Crystal record: HoCo4B (P6/mmm)

The starting structure is Materials Project mp-1103652.

VASP relaxed the atoms and the lattice in PBE, with PBE PAW potentials (B, Co, Ho_3), a 520 eV cutoff, Gaussian smearing of 0.1 eV and 6×6×4 k-points along the computed cell's own vectors. The spins are collinear and spin–orbit coupling is left out, so no moment has an orbital part. An atom's moment is the part within a sphere round it, so the atoms' moments needn't add up to the cell's. In a test, such moments on V to Ni lay typically 0.2 to 0.4 μB from measured ordered moments. In a test, a search of spin orders like the one below ended with antiparallel spins for three in four known antiferromagnets, and with parallel ones for seven in eight ferromagnets.

Computing times, on virtual CPUs of a shared server
Method | k-points | Work | Runs | Total CPU time
PBE (VASP) | 6×6×4 | 1 cell of 12 atoms, relaxed | 6 | 8.9 h
A total includes any relaxation, mostly from another method's geometry, and further runs for band edges, spin states, other properties or references, whose cells and meshes can differ.

The 4f electrons of Ho are frozen in the core, as in Ho³⁺, so no computed moment includes theirs. By Hund's rules the free ion has 10 μB, from spin and orbit together, and a crystal's field can lower that. The PBE formation energy is against the pure elements, each relaxed by the same method, and has no fitted corrections. In a test on known compounds, such values lay typically 0.05 eV per atom from measured enthalpies, and over 0.18 in one case of ten. It doesn't show whether the crystal is stable against other compounds.

The crystal is hexagonal (P6/mmm). Its 12-atom cell in POSCAR format:
HoCo4B
1.0
4.9931 0 0
-2.4966 4.3242 0
0 0 6.8169
B Co Ho
2 8 2
Direct
0.6667 0.3333 0
0.3333 0.6667 0
0.5 0.5 0.7878
0.5 0 0.7878
0 0.5 0.7878
0.5 0.5 0.2122
0.5 0 0.2122
0 0.5 0.2122
0.6667 0.3333 0.5
0.3333 0.6667 0.5
0 0 0.5
0 0 0

Spin moments in μB, without the 4f electrons of Ho, in the same order of atoms:
PBE: −0.04 −0.04 0.82 0.82 0.82 0.82 0.82 0.82 1.66 1.66 −0.22 −0.23

Net spin moment of the 12-atom cell, without the 4f electrons of Ho: PBE gives 7.57 μB
Formation energy: PBE gives −0.313 eV/atom
Volume: PBE gives 12.27 Å³ per atom

In PBE the state given has parallel spins, and no gap or one of under 0.1 eV. Its spins started with sizes of 2.5 μB on Co. The crystal was first relaxed from a start with parallel spins, and two other patterns of signs were then tried at that geometry. The first state is the one given. The nearest other had antiparallel spins that cancel, and lay 21 meV per atom of Co above it. An order that wasn't tried may lie lower. The relaxation kept the symmetry of the atoms and their starting spins. Any distortions of under 0.02 Å were then averaged out.